Crystal record: BaInAlO4 (R3m)

BaInAlO4 was built from CaInAlO4 (R3m; itself made from InGaZnO4 by substitution) by replacing Ca by Ba.

We optimised the atoms and lattice with plane-wave PBEsol in VASP, keeping the symmetry. For comparison we relaxed it with the machine-learned potential MACE-MPA-0.

Computing times, on virtual CPUs of a shared server
Method | k-points | One run
PBEsol (VASP) | 9×9×9 | 2.7 min on 1 CPU
MACE-MPA-0 | n/a | under 1 s on 1 CPU
One run is the wall time to compute the 7-atom cell from scratch, at fixed geometry with those k-points, plus any analysis of its bands, orbitals and charges, which differs between methods.

A machine-learned potential finds that this structure, once disturbed, distorts and gains at least 81 meV per atom. In PBEsol, the valence edge lies off the points of symmetry and was only roughly located, which at times puts the hole mass 10% or more off.

data_BaInAlO4
_symmetry_space_group_name_H-M 'R3m'
_symmetry_Int_Tables_number 160
_cell_length_a 3.461
_cell_length_b 3.461
_cell_length_c 28.603
_cell_angle_alpha 90
_cell_angle_beta 90
_cell_angle_gamma 120
loop_
_atom_site_label
_atom_site_fract_x
_atom_site_fract_y
_atom_site_fract_z
O1 0 0 0.6886
O2 0 0 0.2846
O3 0 0 0.8877
O4 0 0 0.1567
Al1 0 0 0.2203
Ba1 0 0 0.7779
In1 0 0 0.9842

Ba has 4 O at 2.38 to 2.55 Å; Al has 5 O at 1.82 to 2.00 Å; In has 7 O at 2.21 to 2.76 Å.

Band gap (eV): PBEsol gives 1.65
Formation energy (eV/atom): PBEsol gives −2.208, MACE-MPA-0 gives −2.260
Volume per atom (Å³): PBEsol gives 14.13, MACE-MPA-0 gives 14.67
Harmonic-mean electron mass (m_e): PBEsol gives 0.317
Harmonic-mean hole mass (m_e): PBEsol gives 3.25

In PBEsol the gap is indirect; the valence edge is mainly O p. mBJ in the program VASP has no result, as it failed a test of convergence.

At 0 K, MACE-MPA-0 finds it unstable against strain.